Relaxed structures: MnRhTe

Films of MnRhTe with (110) faces were cut to different thicknesses. Each has the bulk's composition, and bare surfaces. Indices refer to the conventional cell of the ordered crystal (F-43m). The in-plane lattice was held at the bulk's, and all atoms relaxed.

The (110) surface of MnRhTe (F-43m), 4.3 Å film, spin-polarized, relaxed in PBEsol:
6
Lattice="6.0604 0 0 0 4.2853 0 0 0 15.1426" pbc="T T F"
Te 5.967 2.143 6.256
Mn 3.181 2.143 6.723
Rh 4.488 0 6.79
Mn 0.151 0 8.419
Rh 1.458 2.143 8.353
Te 2.937 0 8.887

The (110) surface of MnRhTe (F-43m), 6.4 Å film, spin-polarized, relaxed in PBEsol:
9
Lattice="6.0604 0 0 0 4.2853 0 0 0 17.2852" pbc="T T F"
Te 0.025 2.143 6.341
Mn 3.112 2.143 6.639
Rh 4.532 0 6.689
Te 2.918 0 8.643
Mn 6.039 0 8.643
Rh 1.46 2.143 8.643
Rh 4.532 0 10.596
Mn 3.112 2.143 10.646
Te 0.025 2.143 10.944

The (110) surface of MnRhTe (F-43m), 8.6 Å film, spin-polarized, relaxed in PBEsol:
12
Lattice="6.0604 0 0 0 4.2853 0 0 0 19.4279" pbc="T T F"
Te 0.043 2.143 6.338
Rh 4.574 0 6.717
Mn 3.135 2.143 6.65
Rh 1.452 2.143 8.644
Te 2.946 0 8.66
Mn 6.031 0 8.662
Rh 4.482 0 10.783
Mn 3.001 2.143 10.766
Te 5.976 2.143 10.768
Rh 1.544 2.143 12.711
Mn 0.105 0 12.778
Te 3.073 0 13.089

The (110) surface of MnRhTe (F-43m), 10.7 Å film, spin-polarized, relaxed in PBEsol:
15
Lattice="6.0604 0 0 0 4.2853 0 0 0 21.5705" pbc="T T F"
Te 0.063 2.143 6.35
Mn 3.142 2.143 6.646
Rh 4.575 0 6.704
Te 2.961 0 8.658
Mn 6.046 0 8.654
Rh 1.477 2.143 8.659
Rh 4.482 0 10.785
Mn 2.983 2.143 10.785
Te 6.005 2.143 10.785
Te 2.961 0 12.913
Mn 6.046 0 12.916
Rh 1.477 2.143 12.911
Rh 4.575 0 14.866
Mn 3.142 2.143 14.924
Te 0.063 2.143 15.221
